Relaxed structures: Mg2GaAl2

In Mg2GaAl2, every Mg atom was replaced by Zn, Ag or Cd. Each began in the structure of Mg2GaAl2, and the atoms and the lattice relaxed within its symmetry.

Zn2GaAl2 (started in P2/m), unstable to distortion according to a learned potential, relaxed in PBEsol (our DFT code) (doubtful: it relaxed to a cell whose proportions differ from the given one's by over 8%):
{"group": "Cmmm", "cell": {"a": 3.829, "b": 15.561, "c": 2.758}, "sites": [["Al", "4j", 0, 0.1855, 0.5], ["Ga", "2d", 0, 0, 0.5], ["Zn", "4i", 0, 0.4044, 0]]}

Ag2GaAl2 (P2/m), unstable to distortion according to a learned potential, relaxed in PBEsol (our DFT code):
{"group": "P2/m", "cell": {"a": 4.333, "b": 2.832, "c": 7.114, "beta": 98.42}, "sites": [["Ag", "2m", 0.3643, 0, 0.7667], ["Al", "2n", 0.2005, 0.5, 0.3779], ["Ga", "1b", 0, 0.5, 0]]}

Ag2GaAl2 (P2/m), unstable to distortion according to a learned potential, relaxed in mBEEF (VASP):
{"group": "P2/m", "cell": {"a": 4.476, "b": 2.781, "c": 7.3, "beta": 94.4}, "sites": [["Ag", "2m", 0.3, 0, 0.7226], ["Al", "2n", 0.2249, 0.5, 0.3725], ["Ga", "1b", 0, 0.5, 0]]}

Cd2GaAl2 (P2/m), relaxed in PBEsol (our DFT code):
{"group": "P2/m", "cell": {"a": 4.812, "b": 2.932, "c": 7.274, "beta": 109.14}, "sites": [["Al", "2n", 0.1967, 0.5, 0.3919], ["Cd", "2m", 0.3908, 0, 0.7818], ["Ga", "1b", 0, 0.5, 0]]}

Cd2GaAl2 (P2/m), relaxed in mBEEF (VASP):
{"group": "P2/m", "cell": {"a": 4.73, "b": 2.97, "c": 7.307, "beta": 108.55}, "sites": [["Al", "2n", 0.1966, 0.5, 0.3922], ["Cd", "2m", 0.3889, 0, 0.7779], ["Ga", "1b", 0, 0.5, 0]]}

Zn2GaAl2 (P2/m), held on the lattice of Mg2GaAl2, relaxed in r2SCAN (our DFT code):
{"group": "P2/m", "cell": {"a": 4.513, "b": 2.961, "c": 7.235, "beta": 107.48}, "sites": [["Al", "2n", 0.193, 0.5, 0.3816], ["Ga", "1b", 0, 0.5, 0], ["Zn", "2m", 0.3694, 0, 0.7456]]}

Zn2GaAl2 (P2/m), held on the lattice of Mg2GaAl2, relaxed in PBEsol (our DFT code):
{"group": "P2/m", "cell": {"a": 4.541, "b": 2.954, "c": 7.241, "beta": 107.59}, "sites": [["Al", "2n", 0.1948, 0.5, 0.3863], ["Ga", "1b", 0, 0.5, 0], ["Zn", "2m", 0.3852, 0, 0.7747]]}
